Crystal record: HfTi3Sn2 (P-3m1)

This crystal was derived from Ti2Sn (P63/mmc) by replacing 25% of the Ti by Hf in an ordered pattern, then rearranging the Ti and Hf atoms into a pattern of space group P-3m1.

r2SCAN: meta-GGA DFT (VASP), gave the structure
PBEsol: plane-wave DFT (GPAW), relaxed for itself
PET-MAD-S 1.6: machine-learned potential, relaxed for itself

Computing times, on virtual CPUs of a shared Intel Xeon server
Method | k-points | One run
r2SCAN (VASP) | 8×8×3 | not given
r2SCAN (GPAW) | 8×8×3 | 11 min on 8 CPUs
PBEsol (GPAW) | 8×8×3 | 4.1 min on 8 CPUs
rSCAN (VASP) | 8×8×3 | not given
HLE17 (VASP) | 8×8×3 | not given
PET-MAD-S 1.6 | n/a | under 1 s on 1 CPU
One run is the wall time to compute the 12-atom cell from scratch, at fixed geometry with those k-points, plus any analysis of its bands, orbitals and charges, which differs between methods.

The density of states is a broadened average over interpolated bands, and can be 20% or more from the value at the Fermi level itself.

data_HfTi3Sn2
_symmetry_space_group_name_H-M 'P-3m1'
_symmetry_Int_Tables_number 164
_cell_length_a 4.825
_cell_length_b 4.825
_cell_length_c 11.381
_cell_angle_alpha 90
_cell_angle_beta 90
_cell_angle_gamma 120
loop_
_atom_site_label
_atom_site_fract_x
_atom_site_fract_y
_atom_site_fract_z
Ti1 0 0 0.245
Ti2 0 0 0
Ti3 0 0 0.5
Ti4 0.6667 0.3333 0.1247
Hf1 0.3333 0.6667 0.376
Sn1 0.3333 0.6667 0.1209
Sn2 0.6667 0.3333 0.3697

Formation energy (eV/atom): r2SCAN gives −0.317, PBEsol gives −0.344, PET-MAD-S 1.6 gives −0.321
Volume per atom (Å³): r2SCAN gives 19.12, PBEsol gives 18.62, PET-MAD-S 1.6 gives 19.02
Bulk modulus (GPa): PET-MAD-S 1.6 gives 118
Density of states within 0.4 eV of E_F (states/eV per atom): r2SCAN gives 0.76, PBEsol gives 0.89

It has no band gap in r2SCAN, and the states at the Fermi level are mainly Ti d.

At 0 K, PET-MAD-S 1.6 finds no imaginary vibration in a supercell of 48 atoms. In r2SCAN another ordering, of space group P-3m1, lies 65 meV/atom lower.